Relaxed structures: Mg2Pt3Pd8

Films of Mg2Pt3Pd8 with (010) faces were cut to different thicknesses. Each has the bulk's composition, and bare surfaces. Indices refer to the conventional cell of the ordered crystal (P-1). The in-plane lattice was held at the bulk's, and all atoms relaxed.

Mg2Pt3Pd8 (P-1), relaxed in PBEsol:
{"group": "P-1", "cell": {"a": 4.746, "b": 6.197, "c": 7.265, "alpha": 94.78, "beta": 108.29, "gamma": 105.06}, "sites": [["Mg", "2i", 0.1523, 0.3077, 0.768], ["Pd", "2i", 0.0821, 0.1586, 0.3874], ["Pd", "2i", 0.2304, 0.4601, 0.1523], ["Pd", "2i", 0.3094, 0.6171, 0.5401], ["Pd", "2i", 0.4643, 0.9234, 0.3081], ["Pt", "1a", 0, 0, 0], ["Pt", "2i", 0.3835, 0.7726, 0.923]]}

The (010) surface of Mg2Pt3Pd8 (P-1), 5.9 Å film, relaxed in r2SCAN:
13
Lattice="7.3164 0.003 0 -1.5 4.5328 0 0 0 18.4175" pbc="T T F"
Pd 1.032 2.054 6.628
Pd 2.594 4.322 7.053
Mg 5.751 2.038 7.365
Pt 0.04 4.269 7.871
Pd 3.198 1.971 8.282
Pd 4.742 4.203 8.642
Pt 0.519 1.879 9.209
Pd 2.113 4.091 9.776
Pd 5.156 1.791 10.136
Pt -0.502 4.022 10.546
Mg 2.604 1.724 11.053
Pd 4.261 3.972 11.365
Pd 0.006 1.705 11.789

The (010) surface of Mg2Pt3Pd8 (P-1), 5.9 Å film, relaxed in PBEsol:
13
Lattice="7.2657 0.0014 0 -1.4906 4.5059 0 0 0 18.4175" pbc="T T F"
Pd 1.044 2.052 6.648
Pd 2.577 4.287 7.074
Mg 5.701 2.021 7.344
Pt 0.044 4.25 7.88
Pd 3.167 1.951 8.302
Pd 4.709 4.171 8.655
Pt 0.515 1.868 9.209
Pd 2.096 4.072 9.762
Pd 5.129 1.786 10.116
Pt -0.504 3.991 10.537
Mg 2.594 1.716 11.073
Pd 4.228 3.956 11.343
Pd -0.014 1.683 11.77

The (010) surface of Mg2Pt3Pd8 (P-1), 11.8 Å film, relaxed in r2SCAN:
26
Lattice="7.3164 0.003 0 -1.5 4.5328 0 0 0 24.3037" pbc="T T F"
Pd 1.035 2.046 6.598
Pd 2.595 4.309 7.028
Mg 5.762 2.033 7.352
Pt 0.021 4.259 7.858
Pd 3.206 1.969 8.244
Pd 4.747 4.198 8.68
Pt 0.522 1.885 9.205
Pd 2.123 4.116 9.69
Pd 5.2 1.816 10.114
Pt -0.505 4.048 10.552
Mg 2.606 1.758 11.019
Pd 4.215 4.003 11.458
Pd -0.015 1.706 11.902
Pd 1.572 3.931 12.401
Pd 4.659 1.638 12.846
Mg -1.048 3.879 13.284
Pt 2.063 1.59 13.751
Pd 3.674 3.825 14.19
Pd 6.751 1.524 14.614
Pt 1.035 3.752 15.098
Pd 4.127 1.443 15.623
Pd 5.668 3.671 16.06
Pt 1.537 1.379 16.445
Mg 3.112 3.607 16.951
Pd 6.278 1.331 17.275
Pd 0.523 3.592 17.705

The (010) surface of Mg2Pt3Pd8 (P-1), 11.8 Å film, relaxed in PBEsol:
26
Lattice="7.2657 0.0014 0 -1.4906 4.5059 0 0 0 24.3037" pbc="T T F"
Pd 1.044 2.049 6.637
Pd 2.575 4.274 7.069
Mg 5.71 2.017 7.35
Pt 0.021 4.243 7.886
Pd 3.175 1.951 8.279
Pd 4.707 4.167 8.716
Pt 0.51 1.874 9.223
Pd 2.104 4.095 9.703
Pd 5.17 1.806 10.127
Pt -0.507 4.02 10.559
Mg 2.591 1.753 11.023
Pd 4.181 3.982 11.463
Pd -0.013 1.693 11.906
Pd 1.558 3.91 12.398
Pd 4.63 1.623 12.84
Mg -1.045 3.85 13.28
Pt 2.053 1.584 13.745
Pd 3.641 3.798 14.176
Pd 6.707 1.51 14.6
Pt 1.035 3.729 15.081
Pd 4.104 1.438 15.588
Pd 5.636 3.654 16.025
Pt 1.524 1.36 16.418
Mg 3.101 3.588 16.953
Pd 6.236 1.331 17.235
Pd 0.501 3.554 17.667

The (010) surface of Mg2Pt3Pd8 (P-1), 17.7 Å film, relaxed in r2SCAN:
39
Lattice="7.3164 0.003 0 -1.5 4.5328 0 0 0 30.1899" pbc="T T F"
Pd 1.032 2.046 6.582
Pd 2.604 4.307 7.011
Mg 5.765 2.033 7.336
Pt 0.027 4.262 7.842
Pd 3.212 1.969 8.225
Pd 4.755 4.197 8.662
Pt 0.528 1.889 9.183
Pd 2.133 4.122 9.668
Pd 5.21 1.816 10.098
Pt -0.501 4.049 10.535
Mg 2.61 1.762 10.997
Pd 4.221 4.001 11.441
Pd -0.006 1.707 11.888
Pd 1.58 3.938 12.374
Pd 4.671 1.641 12.824
Mg -1.04 3.879 13.267
Pt 2.056 1.587 13.747
Pd 3.677 3.833 14.16
Pd 6.76 1.52 14.632
Pt 1.038 3.758 15.095
Pd 4.133 1.467 15.558
Pd 5.716 3.687 16.03
Pt 1.521 1.396 16.443
Mg 3.117 3.637 16.923
Pd 6.222 1.346 17.366
Pd 0.497 3.579 17.816
Pd 3.583 1.277 18.302
Pd 5.172 3.518 18.749
Mg 0.966 1.222 19.193
Pt 2.578 3.468 19.655
Pd 5.683 1.171 20.092
Pd -0.056 3.395 20.522
Pt 3.049 1.095 21.006
Pd 4.638 3.323 21.528
Pd 0.365 1.014 21.965
Pt 2.049 3.255 22.348
Mg 5.128 0.954 22.854
Pd -0.528 3.21 23.179
Pd 2.545 0.938 23.608

The (010) surface of Mg2Pt3Pd8 (P-1), 17.7 Å film, relaxed in PBEsol:
39
Lattice="7.2657 0.0014 0 -1.4906 4.5059 0 0 0 30.1899" pbc="T T F"
Pd 1.033 2.042 6.636
Pd 2.574 4.264 7.066
Mg 5.704 2.007 7.349
Pt 0.017 4.238 7.885
Pd 3.171 1.943 8.276
Pd 4.706 4.157 8.711
Pt 0.506 1.869 9.218
Pd 2.104 4.092 9.698
Pd 5.171 1.798 10.125
Pt -0.513 4.013 10.558
Mg 2.586 1.75 11.019
Pd 4.178 3.973 11.46
Pd -0.014 1.688 11.911
Pd 1.555 3.912 12.39
Pd 4.635 1.619 12.835
Mg -1.045 3.846 13.283
Pt 2.039 1.581 13.756
Pd 3.641 3.804 14.162
Pd 6.708 1.505 14.643
Pt 1.03 3.736 15.095
Pd 4.108 1.462 15.547
Pd 5.685 3.668 16.028
Pt 1.512 1.384 16.434
Mg 3.106 3.625 16.907
Pd 6.181 1.347 17.355
Pd 0.505 3.56 17.8
Pd 3.565 1.277 18.279
Pd 5.148 3.499 18.729
Mg 0.965 1.216 19.17
Pt 2.574 3.458 19.632
Pd 5.646 1.169 20.065
Pd -0.043 3.379 20.492
Pt 3.045 1.096 20.972
Pd 4.62 3.315 21.479
Pd 0.38 1.023 21.914
Pt 2.043 3.234 22.305
Mg 5.113 0.959 22.841
Pd -0.513 3.207 23.124
Pd 2.518 0.924 23.554
